Monoclinic SnPt2STe5 from first principles

This crystal was derived from SnPt2SSe5 (Cm; itself made from PtSe2 by substitution) by replacing Se by Te.

How was it computed?
The geometry is from r2SCAN+D3(BJ) (our DFT code, 500 eV cutoff) under symmetry constraints. Single-point runs followed with the hybrid HSE06+D3(BJ) (our DFT code) and the hybrid HSE03 (our DFT code). Values from rVV10 (our DFT code) follow a separate relaxation.

Computing times, on virtual CPUs of a shared AMD EPYC server
Method | k-points | One run
r2SCAN+D3(BJ) (our DFT code) | 8×6×8 | 2.5 min on 2 CPUs
r2SCAN+D3(BJ) (VASP) | 8×6×8 | not given
rVV10 (our DFT code) | 8×6×8 | 1.7 min on 2 CPUs
r2SCAN+SOC (our DFT code) | 8×6×8 | 3.1 min on 6 CPUs
MS1 (VASP) | 8×6×8 | not given
HSE06+D3(BJ) (our DFT code) | 8×6×8 | 1.7 min on 16 CPUs
HSE03 (our DFT code) | 8×6×8 | 84 s on 16 CPUs
One run is the wall time to compute the 9-atom cell from scratch, at fixed geometry with those k-points, plus any analysis of its bands, orbitals and charges, which differs between methods.

The formation energy's elemental references include the S8 molecule. HSE06+D3(BJ) tends to make a metal's bands too wide and its moments too large, so a GGA is often nearer to measurement. HSE03 tends to make a metal's bands too wide and its moments too large, so a GGA is often nearer to measurement. HSE03 is the screened hybrid HSE with about the range that was first printed for it, which is shorter than HSE06's. The density of states is a broadened average over interpolated bands, and can be 20% or more from the value at the Fermi level itself.

Where are the atoms?
data_SnPt2STe5
_symmetry_space_group_name_H-M 'Cm'
_symmetry_Int_Tables_number 8
_cell_length_a 20.702
_cell_length_b 3.999
_cell_length_c 5.671
_cell_angle_alpha 90
_cell_angle_beta 90.27
_cell_angle_gamma 90
loop_
_atom_site_label
_atom_site_fract_x
_atom_site_fract_y
_atom_site_fract_z
S1 0.226 0 0.2011
Te1 0.4357 0 0.7218
Te2 0.8736 0 0.255
Te3 0.7739 0 0.7335
Te4 0.1234 0 0.7604
Te5 0.568 0 0.309
Sn1 0.0003 0 0.0192
Pt1 0.3275 0 0.9825
Pt2 0.6718 0 0.0176

What does the calculation predict?
Property | r2SCAN+D3(BJ) | HSE06+D3(BJ) | rVV10 | HSE03
Formation energy (eV/atom) | −0.314 | n/a | −0.256 | n/a
Volume per atom (Å³) | 26.08 | n/a | 27.38 | n/a
Density of states within 0.4 eV of E_F (states/eV per atom) | 0.26 | 0.19 | 0.40 | 0.22

It has no band gap in r2SCAN+D3(BJ). It has none in HSE06+D3(BJ) or HSE03 either.